Relaxed structures: NbMoAg2Al4

In NbMoAg2Al4, one Ag atom in 8 (next to 2 Ag, 6 Al, 2 Mo and 2 Nb) was replaced by Cu, Pd or Au. All runs used one cell of 32 atoms, in which the atoms and the lattice relaxed.

NbMoAg2Al4 (Pmm2), relaxed in r2SCAN:
{"group": "Pmm2", "cell": {"a": 3.861, "b": 3.942, "c": 8.482}, "sites": [["Ag", "1b", 0, 0.5, 0.754], ["Ag", "1d", 0.5, 0.5, 0.992], ["Al", "1a", 0, 0, 0.5087], ["Al", "1b", 0, 0.5, 0.2369], ["Al", "1c", 0.5, 0, 0.239], ["Al", "1c", 0.5, 0, 0.7661], ["Mo", "1a", 0, 0, 0.0097], ["Nb", "1d", 0.5, 0.5, 0.4936]]}

NbMoAg2Al4 (Pmm2), relaxed in r2SCAN+SOC:
{"group": "Pmm2", "cell": {"a": 3.863, "b": 3.944, "c": 8.467}, "sites": [["Ag", "1a", 0, 0, 0.7542], ["Ag", "1c", 0.5, 0, 0.9921], ["Al", "1a", 0, 0, 0.2367], ["Al", "1b", 0, 0.5, 0.5084], ["Al", "1d", 0.5, 0.5, 0.2391], ["Al", "1d", 0.5, 0.5, 0.7661], ["Mo", "1b", 0, 0.5, 0.0095], ["Nb", "1c", 0.5, 0, 0.4939]]}

NbMoAg2Al4 (Pmm2), relaxed in HSE06:
{"group": "Pmm2", "cell": {"a": 3.838, "b": 3.941, "c": 8.55}, "sites": [["Ag", "1b", 0, 0.5, 0.7543], ["Ag", "1d", 0.5, 0.5, 0.9917], ["Al", "1a", 0, 0, 0.5103], ["Al", "1b", 0, 0.5, 0.235], ["Al", "1c", 0.5, 0, 0.2367], ["Al", "1c", 0.5, 0, 0.7691], ["Mo", "1a", 0, 0, 0.011], ["Nb", "1d", 0.5, 0.5, 0.492]]}

Cu substituting for Ag (next to 2 Ag, 6 Al, 2 Mo and 2 Nb) in NbMoAg2Al4 (Pmm2), 1 in 8, relaxed in r2SCAN:
{"group": "Fmm2", "cell": {"a": 7.86, "b": 15.435, "c": 16.841}, "sites": [["Ag", "4a", 0, 0, 0.127], ["Ag", "8c", 0, 0.1239, 0.2466], ["Ag", "8c", 0, 0.1245, 0.7432], ["Ag", "8c", 0, 0.2472, 0.1276], ["Al", "4a", 0, 0, 0.3686], ["Al", "4a", 0, 0, 0.869], ["Al", "8b", 0.25, 0.25, 0.0055], ["Al", "8c", 0, 0.2497, 0.8684], ["Al", "8d", 0.2472, 0, 0.5056], ["Al", "16e", 0.2413, 0.1201, 0.6323], ["Al", "16e", 0.2493, 0.1252, 0.8697], ["Cu", "4a", 0, 0, 0.6268], ["Mo", "8b", 0.25, 0.25, 0.2539], ["Mo", "8d", 0.2462, 0, 0.7538], ["Nb", "8c", 0, 0.1244, 0.4985], ["Nb", "8c", 0, 0.1248, 0.9975]]}

Cu substituting for Ag (next to 2 Ag, 6 Al, 2 Mo and 2 Nb) in NbMoAg2Al4 (Pmm2), 1 in 8, relaxed in PBEsol:
{"group": "Fmm2", "cell": {"a": 7.813, "b": 15.402, "c": 16.756}, "sites": [["Ag", "4a", 0, 0, 0.3727], ["Ag", "8c", 0, 0.124, 0.2536], ["Ag", "8c", 0, 0.1246, 0.7572], ["Ag", "8c", 0, 0.2475, 0.3728], ["Al", "4a", 0, 0, 0.1316], ["Al", "4a", 0, 0, 0.631], ["Al", "8b", 0.25, 0.25, 0.4943], ["Al", "8c", 0, 0.2498, 0.6315], ["Al", "8d", 0.2475, 0, 0.9935], ["Al", "16e", 0.2432, 0.1215, 0.8676], ["Al", "16e", 0.2491, 0.125, 0.6305], ["Cu", "4a", 0, 0, 0.8726], ["Mo", "8b", 0.25, 0.25, 0.2463], ["Mo", "8d", 0.2458, 0, 0.7469], ["Nb", "8c", 0, 0.124, 0.0013], ["Nb", "8c", 0, 0.1246, 0.5025]]}

Cu substituting for Ag (next to 2 Ag, 6 Al, 2 Mo and 2 Nb) in NbMoAg2Al4 (Pmm2), 1 in 8, relaxed in HSE06:
{"group": "Fmm2", "cell": {"a": 7.852, "b": 15.367, "c": 16.98}, "sites": [["Ag", "4a", 0, 0, 0.3739], ["Ag", "8c", 0, 0.1238, 0.2544], ["Ag", "8c", 0, 0.1244, 0.7562], ["Ag", "8c", 0, 0.2475, 0.3717], ["Al", "4a", 0, 0, 0.1321], ["Al", "4a", 0, 0, 0.632], ["Al", "8b", 0.25, 0.25, 0.4933], ["Al", "8c", 0, 0.2497, 0.6325], ["Al", "8d", 0.2475, 0, 0.9953], ["Al", "16e", 0.2402, 0.1173, 0.8662], ["Al", "16e", 0.2496, 0.1255, 0.6315], ["Cu", "4a", 0, 0, 0.8731], ["Mo", "8b", 0.25, 0.25, 0.2457], ["Mo", "8d", 0.2472, 0, 0.7449], ["Nb", "8c", 0, 0.1249, 0.002], ["Nb", "8c", 0, 0.1253, 0.5031]]}

Pd substituting for Ag (next to 2 Ag, 6 Al, 2 Mo and 2 Nb) in NbMoAg2Al4 (Pmm2), 1 in 8, relaxed in r2SCAN:
{"group": "Fmm2", "cell": {"a": 7.879, "b": 15.475, "c": 16.818}, "sites": [["Ag", "4a", 0, 0, 0.1271], ["Ag", "8c", 0, 0.1241, 0.2458], ["Ag", "8c", 0, 0.1258, 0.7468], ["Ag", "8c", 0, 0.2486, 0.127], ["Al", "4a", 0, 0, 0.3681], ["Al", "4a", 0, 0, 0.8697], ["Al", "8b", 0.25, 0.25, 0.0039], ["Al", "8c", 0, 0.2498, 0.3685], ["Al", "8d", 0.249, 0, 0.5059], ["Al", "16e", 0.2456, 0.1238, 0.6321], ["Al", "16e", 0.2493, 0.1246, 0.3696], ["Mo", "8b", 0.25, 0.25, 0.2539], ["Mo", "8d", 0.2455, 0, 0.7525], ["Nb", "8c", 0, 0.1239, 0.4991], ["Nb", "8c", 0, 0.1246, 0.9968], ["Pd", "4a", 0, 0, 0.6279]]}

Pd substituting for Ag (next to 2 Ag, 6 Al, 2 Mo and 2 Nb) in NbMoAg2Al4 (Pmm2), 1 in 8, relaxed in PBEsol:
{"group": "Fmm2", "cell": {"a": 7.828, "b": 15.435, "c": 16.749}, "sites": [["Ag", "4a", 0, 0, 0.127], ["Ag", "8c", 0, 0.1242, 0.2454], ["Ag", "8c", 0, 0.1257, 0.7467], ["Ag", "8c", 0, 0.2487, 0.1269], ["Al", "4a", 0, 0, 0.3681], ["Al", "4a", 0, 0, 0.8695], ["Al", "8b", 0.25, 0.25, 0.0046], ["Al", "8c", 0, 0.2498, 0.3685], ["Al", "8d", 0.2487, 0, 0.5065], ["Al", "16e", 0.2454, 0.1238, 0.6322], ["Al", "16e", 0.2492, 0.1246, 0.3694], ["Mo", "8b", 0.25, 0.25, 0.2536], ["Mo", "8d", 0.2461, 0, 0.7523], ["Nb", "8c", 0, 0.124, 0.4991], ["Nb", "8c", 0, 0.1245, 0.9969], ["Pd", "4a", 0, 0, 0.6281]]}

Pd substituting for Ag (next to 2 Ag, 6 Al, 2 Mo and 2 Nb) in NbMoAg2Al4 (Pmm2), 1 in 8, relaxed in HSE06:
{"group": "Fmm2", "cell": {"a": 7.861, "b": 15.418, "c": 16.933}, "sites": [["Ag", "4a", 0, 0, 0.3728], ["Ag", "8c", 0, 0.1238, 0.2546], ["Ag", "8c", 0, 0.1263, 0.7542], ["Ag", "8c", 0, 0.2482, 0.3732], ["Al", "4a", 0, 0, 0.1328], ["Al", "4a", 0, 0, 0.6305], ["Al", "8b", 0.25, 0.25, 0.4953], ["Al", "8c", 0, 0.25, 0.6323], ["Al", "8d", 0.2498, 0, 0.9934], ["Al", "16e", 0.2462, 0.1246, 0.8665], ["Al", "16e", 0.2496, 0.1246, 0.1316], ["Mo", "8b", 0.25, 0.25, 0.245], ["Mo", "8d", 0.2433, 0, 0.7472], ["Nb", "8c", 0, 0.1233, 0.0006], ["Nb", "8c", 0, 0.1245, 0.5043], ["Pd", "4a", 0, 0, 0.8718]]}

Au substituting for Ag (next to 2 Ag, 6 Al, 2 Mo and 2 Nb) in NbMoAg2Al4 (Pmm2), 1 in 8, relaxed in r2SCAN:
{"group": "Fmm2", "cell": {"a": 7.867, "b": 15.46, "c": 16.962}, "sites": [["Ag", "4a", 0, 0, 0.1264], ["Ag", "8c", 0, 0.1243, 0.2454], ["Ag", "8c", 0, 0.126, 0.7476], ["Ag", "8c", 0, 0.2498, 0.1272], ["Al", "4a", 0, 0, 0.3686], ["Al", "4a", 0, 0, 0.8694], ["Al", "8b", 0.25, 0.25, 0.0046], ["Al", "8c", 0, 0.2498, 0.3684], ["Al", "8d", 0.2498, 0, 0.0042], ["Al", "16e", 0.2482, 0.1247, 0.6327], ["Al", "16e", 0.2494, 0.1249, 0.3694], ["Au", "4a", 0, 0, 0.6271], ["Mo", "8b", 0.25, 0.25, 0.2546], ["Mo", "8d", 0.248, 0, 0.7541], ["Nb", "8c", 0, 0.1249, 0.4972], ["Nb", "8c", 0, 0.125, 0.9968]]}

Au substituting for Ag (next to 2 Ag, 6 Al, 2 Mo and 2 Nb) in NbMoAg2Al4 (Pmm2), 1 in 8, relaxed in PBEsol:
{"group": "Fmm2", "cell": {"a": 7.821, "b": 15.432, "c": 16.872}, "sites": [["Ag", "4a", 0, 0, 0.3736], ["Ag", "8c", 0, 0.1244, 0.2547], ["Ag", "8c", 0, 0.1259, 0.7528], ["Ag", "8c", 0, 0.2499, 0.3729], ["Al", "4a", 0, 0, 0.1314], ["Al", "4a", 0, 0, 0.6307], ["Al", "8b", 0.25, 0.25, 0.4949], ["Al", "8c", 0, 0.2498, 0.1316], ["Al", "8d", 0.2497, 0, 0.4952], ["Al", "16e", 0.2488, 0.1249, 0.8673], ["Al", "16e", 0.2494, 0.1249, 0.1307], ["Au", "4a", 0, 0, 0.8729], ["Mo", "8b", 0.25, 0.25, 0.2458], ["Mo", "8d", 0.2482, 0, 0.7463], ["Nb", "8c", 0, 0.1248, 0.0026], ["Nb", "8c", 0, 0.1251, 0.5031]]}

Au substituting for Ag (next to 2 Ag, 6 Al, 2 Mo and 2 Nb) in NbMoAg2Al4 (Pmm2), 1 in 8, relaxed in r2SCAN+SOC:
{"group": "Fmm2", "cell": {"a": 7.867, "b": 15.467, "c": 16.933}, "sites": [["Ag", "4a", 0, 0, 0.3737], ["Ag", "8c", 0, 0.1242, 0.2547], ["Ag", "8c", 0, 0.126, 0.7524], ["Ag", "8c", 0, 0.2496, 0.3727], ["Al", "4a", 0, 0, 0.1316], ["Al", "4a", 0, 0, 0.6305], ["Al", "8b", 0.25, 0.25, 0.4955], ["Al", "8c", 0, 0.2497, 0.1316], ["Al", "8d", 0.2499, 0, 0.4959], ["Al", "16e", 0.2478, 0.1246, 0.8673], ["Al", "16e", 0.2493, 0.1249, 0.1306], ["Au", "4a", 0, 0, 0.8727], ["Mo", "8b", 0.25, 0.25, 0.2456], ["Mo", "8d", 0.2476, 0, 0.7461], ["Nb", "8c", 0, 0.1247, 0.0025], ["Nb", "8c", 0, 0.125, 0.5031]]}

Au substituting for Ag (next to 2 Ag, 6 Al, 2 Mo and 2 Nb) in NbMoAg2Al4 (Pmm2), 1 in 8, relaxed in HSE06:
{"group": "Fmm2", "cell": {"a": 7.86, "b": 15.382, "c": 17.084}, "sites": [["Ag", "4a", 0, 0, 0.3736], ["Ag", "8c", 0, 0.1243, 0.2551], ["Ag", "8c", 0, 0.126, 0.7528], ["Ag", "8c", 0, 0.2496, 0.3729], ["Al", "4a", 0, 0, 0.1322], ["Al", "4a", 0, 0, 0.6313], ["Al", "8b", 0.25, 0.25, 0.4949], ["Al", "8c", 0, 0.2499, 0.1325], ["Al", "8d", 0.2499, 0, 0.4946], ["Al", "16e", 0.2477, 0.1253, 0.866], ["Al", "16e", 0.2493, 0.1248, 0.1318], ["Au", "4a", 0, 0, 0.8719], ["Mo", "8b", 0.25, 0.25, 0.2446], ["Mo", "8d", 0.2481, 0, 0.7454], ["Nb", "8c", 0, 0.1246, 0.0032], ["Nb", "8c", 0, 0.1249, 0.504]]}
